Relaxed structures: Mn2Al5

One point defect at a time was put into Mn2Al5: Al vacancy (14-fold site); Al vacancy (11-fold site); Mn vacancy. The perfect cell has 28 atoms. Its lattice was held, and the atoms relaxed.

A neutral Al vacancy (14-fold site) in Mn2Al5 (R-3m), 28-atom cell, relaxed in PBEsol:
{"group": "R-3m", "cell": {"a": 8.35, "c": 18.568}, "sites": [["Al", "6c", 0, 0, 0.1253], ["Al", "6c", 0, 0, 0.4099], ["Al", "9e", 0, 0.5, 0], ["Al", "18h", 0.002, 0.501, 0.5952], ["Al", "18h", 0.0068, 0.5034, 0.8594], ["Mn", "6c", 0, 0, 0.2742], ["Mn", "18h", 0.0035, 0.5017, 0.2734]]}

A neutral Al vacancy (11-fold site) in Mn2Al5 (R-3m), 28-atom cell, spin-polarized, relaxed in PBEsol:
{"group": "R3m", "cell": {"a": 8.35, "c": 18.568}, "sites": [["Al", "3a", 0, 0, 0.0139], ["Al", "3a", 0, 0, 0.4057], ["Al", "3a", 0, 0, 0.5848], ["Al", "3a", 0, 0, 0.8604], ["Al", "9b", 0.0054, 0.5027, 0.5937], ["Al", "9b", 0.017, 0.5085, 0.145], ["Al", "9b", 0.0755, 0.5377, 0.8484], ["Al", "9b", 0.1679, 0.3359, 0.7457], ["Al", "9b", 0.1695, 0.3391, 0.3303], ["Mn", "3a", 0, 0, 0.2759], ["Mn", "3a", 0, 0, 0.7229], ["Mn", "9b", 0.1688, 0.3375, 0.6134], ["Mn", "9b", 0.1707, 0.3414, 0.0557]]}

A neutral Mn vacancy in Mn2Al5 (R-3m), 28-atom cell, relaxed in PBEsol:
{"group": "R3m", "cell": {"a": 8.35, "c": 18.568}, "sites": [["Al", "3a", 0, 0, 0.002], ["Al", "3a", 0, 0, 0.1497], ["Al", "3a", 0, 0, 0.3892], ["Al", "3a", 0, 0, 0.5945], ["Al", "3a", 0, 0, 0.8626], ["Al", "9b", 0.0013, 0.5007, 0.1376], ["Al", "9b", 0.1671, 0.3343, 0.7431], ["Al", "9b", 0.172, 0.3439, 0.3341], ["Al", "9b", 0.1734, 0.3469, 0.1918], ["Al", "9b", 0.1741, 0.3483, 0.9268], ["Mn", "3a", 0, 0, 0.727], ["Mn", "9b", 0.0005, 0.5002, 0.2749], ["Mn", "9b", 0.0027, 0.5014, 0.7252]]}
